Relaxed structures: TaNbCN

In TaNbCN, every Ta atom was replaced by V, Mo or Hf. Each began in the structure of TaNbCN, and the atoms and the lattice relaxed within its symmetry.

HfNbCN (P3m1), relaxed in PBE (Quantum ESPRESSO):
{"group": "P3m1", "cell": {"a": 3.084, "c": 5.774}, "sites": [["C", "1a", 0, 0, 0.4924], ["Hf", "1c", "2/3", "1/3", 0.7491], ["N", "1a", 0, 0, 0.0052], ["Nb", "1c", "2/3", "1/3", 0.2533]]}

HfNbCN (P3m1), held on the lattice of TaNbCN, relaxed in PBE (Quantum ESPRESSO):
{"group": "P3m1", "cell": {"a": 3.004, "c": 5.746}, "sites": [["C", "1a", 0, 0, 0.4923], ["Hf", "1c", "2/3", "1/3", 0.7493], ["N", "1a", 0, 0, 0.0055], ["Nb", "1c", "2/3", "1/3", 0.2528]]}
